Relaxed structures: Nb2O5

In Nb2O5, every O atom was replaced by S or Se. Each began in the structure of Nb2O5, and the atoms and the lattice relaxed within its symmetry.

Nb2O5 (Pnma), relaxed in PBEsol (GPAW):
{"group": "Pnma", "cell": {"a": 10.255, "b": 3.786, "c": 10.016}, "sites": [["Nb", "4c", 0.0852, 0.25, 0.1078], ["Nb", "4c", 0.1206, 0.75, 0.5638], ["O", "4c", 0.0107, 0.75, 0.7454], ["O", "4c", 0.0584, 0.75, 0.056], ["O", "4c", 0.0662, 0.25, 0.5427], ["O", "4c", 0.2437, 0.25, 0.9539], ["O", "4c", 0.2459, 0.25, 0.1997]]}
